Relaxed structures: Sb2SeTe2

In Sb2SeTe2, one Sb atom in 14 was replaced by Fe, Mo or Au. All runs used one cell of 35 atoms, in which the atoms and the lattice relaxed.

Sb2SeTe2 (R-3m), relaxed in r2SCAN+rVV10:
{"group": "R-3m", "cell": {"a": 4.201, "c": 30.392}, "sites": [["Sb", "6c", 0, 0, 0.392], ["Se", "3a", 0, 0, 0], ["Te", "6c", 0, 0, 0.2177]]}

Fe substituting for Sb in Sb2SeTe2 (R-3m), 1 in 14, spin-polarized, relaxed in r2SCAN+rVV10:
{"group": "R3", "cell": {"a": 11.054, "c": 30.313}, "sites": [["Fe", "3a", 0, 0, 0.2413], ["Sb", "3a", 0, 0, 0.4648], ["Sb", "9b", 0.0479, 0.8062, 0.9169], ["Sb", "9b", 0.0496, 0.8119, 0.1325], ["Sb", "9b", 0.1431, 0.4243, 0.2504], ["Sb", "9b", 0.1463, 0.4295, 0.4654], ["Se", "3a", 0, 0, 0.8561], ["Se", "9b", 0.0475, 0.8081, 0.5236], ["Se", "9b", 0.1613, 0.4518, 0.8613], ["Te", "3a", 0, 0, 0.074], ["Te", "3a", 0, 0, 0.6397], ["Te", "9b", 0.0434, 0.8238, 0.3014], ["Te", "9b", 0.0439, 0.8075, 0.7418], ["Te", "9b", 0.1424, 0.4279, 0.0745], ["Te", "9b", 0.1428, 0.4274, 0.6403]]}

Fe substituting for Sb in Sb2SeTe2 (R-3m), 1 in 14, spin-polarized, relaxed in rVV10:
{"group": "R3", "cell": {"a": 11.296, "c": 30.097}, "sites": [["Fe", "3a", 0, 0, 0.1871], ["Sb", "3a", 0, 0, 0.965], ["Sb", "9b", 0.0484, 0.2367, 0.6314], ["Sb", "9b", 0.0527, 0.2426, 0.843], ["Sb", "9b", 0.1396, 0.7149, 0.1764], ["Sb", "9b", 0.1443, 0.7162, 0.9646], ["Se", "3a", 0, 0, 0.5722], ["Se", "9b", 0.0422, 0.2136, 0.2335], ["Se", "9b", 0.1421, 0.715, 0.5716], ["Te", "3a", 0, 0, 0.3574], ["Te", "3a", 0, 0, 0.7856], ["Te", "9b", 0.0477, 0.2386, 0.0236], ["Te", "9b", 0.049, 0.2395, 0.4519], ["Te", "9b", 0.1401, 0.7099, 0.3566], ["Te", "9b", 0.1591, 0.7094, 0.7915]]}

Mo substituting for Sb in Sb2SeTe2 (R-3m), 1 in 14, spin-polarized, relaxed in r2SCAN+rVV10:
{"group": "R3", "cell": {"a": 11.085, "c": 30.281}, "sites": [["Mo", "3a", 0, 0, 0.898], ["Sb", "3a", 0, 0, 0.6783], ["Sb", "9b", 0.0501, 0.2401, 0.5595], ["Sb", "9b", 0.0527, 0.2374, 0.3449], ["Sb", "9b", 0.1406, 0.7134, 0.893], ["Sb", "9b", 0.1462, 0.7169, 0.6768], ["Se", "3a", 0, 0, 0.2869], ["Se", "9b", 0.0426, 0.2152, 0.9479], ["Se", "9b", 0.141, 0.7136, 0.2861], ["Te", "3a", 0, 0, 0.0685], ["Te", "3a", 0, 0, 0.5029], ["Te", "9b", 0.0474, 0.2385, 0.7351], ["Te", "9b", 0.0487, 0.2392, 0.1694], ["Te", "9b", 0.1416, 0.7121, 0.0678], ["Te", "9b", 0.1547, 0.7109, 0.5079]]}

Mo substituting for Sb in Sb2SeTe2 (R-3m), 1 in 14, spin-polarized, relaxed in rVV10:
{"group": "R3", "cell": {"a": 11.333, "c": 30.045}, "sites": [["Mo", "3a", 0, 0, 0.2462], ["Sb", "3a", 0, 0, 0.4631], ["Sb", "9b", 0.0471, 0.8078, 0.9182], ["Sb", "9b", 0.0502, 0.8123, 0.1309], ["Sb", "9b", 0.1435, 0.4269, 0.2518], ["Sb", "9b", 0.148, 0.4293, 0.4628], ["Se", "3a", 0, 0, 0.8562], ["Se", "9b", 0.0477, 0.8086, 0.5234], ["Se", "9b", 0.1618, 0.453, 0.8622], ["Te", "3a", 0, 0, 0.0714], ["Te", "3a", 0, 0, 0.6432], ["Te", "9b", 0.0436, 0.8234, 0.3039], ["Te", "9b", 0.0456, 0.808, 0.7387], ["Te", "9b", 0.1422, 0.4282, 0.0714], ["Te", "9b", 0.1433, 0.4274, 0.6431]]}

Au substituting for Sb in Sb2SeTe2 (R-3m), 1 in 14, relaxed in r2SCAN+rVV10:
{"group": "R3", "cell": {"a": 11.055, "c": 30.439}, "sites": [["Au", "3a", 0, 0, 0.8642], ["Sb", "3a", 0, 0, 0.0333], ["Sb", "9b", 0.0447, 0.8087, 0.7019], ["Sb", "9b", 0.0479, 0.8074, 0.4859], ["Sb", "9b", 0.1357, 0.4284, 0.037], ["Sb", "9b", 0.1428, 0.4258, 0.8188], ["Se", "3a", 0, 0, 0.4261], ["Se", "9b", 0.0438, 0.8077, 0.0938], ["Se", "9b", 0.1452, 0.4277, 0.4268], ["Te", "3a", 0, 0, 0.2079], ["Te", "3a", 0, 0, 0.6442], ["Te", "9b", 0.0502, 0.8124, 0.3123], ["Te", "9b", 0.0514, 0.7946, 0.8781], ["Te", "9b", 0.14, 0.4298, 0.2092], ["Te", "9b", 0.1431, 0.4277, 0.6443]]}

Au substituting for Sb in Sb2SeTe2 (R-3m), 1 in 14, relaxed in rVV10:
{"group": "R3", "cell": {"a": 11.322, "c": 30.236}, "sites": [["Au", "3a", 0, 0, 0.861], ["Sb", "3a", 0, 0, 0.0321], ["Sb", "9b", 0.0447, 0.8084, 0.7004], ["Sb", "9b", 0.0481, 0.8086, 0.4876], ["Sb", "9b", 0.135, 0.4281, 0.0355], ["Sb", "9b", 0.1431, 0.4267, 0.8207], ["Se", "3a", 0, 0, 0.4267], ["Se", "9b", 0.0455, 0.8087, 0.0939], ["Se", "9b", 0.1426, 0.4264, 0.4268], ["Te", "3a", 0, 0, 0.2116], ["Te", "3a", 0, 0, 0.6417], ["Te", "9b", 0.0493, 0.8114, 0.3092], ["Te", "9b", 0.0505, 0.7965, 0.8807], ["Te", "9b", 0.1407, 0.4293, 0.2123], ["Te", "9b", 0.1425, 0.4271, 0.6419]]}
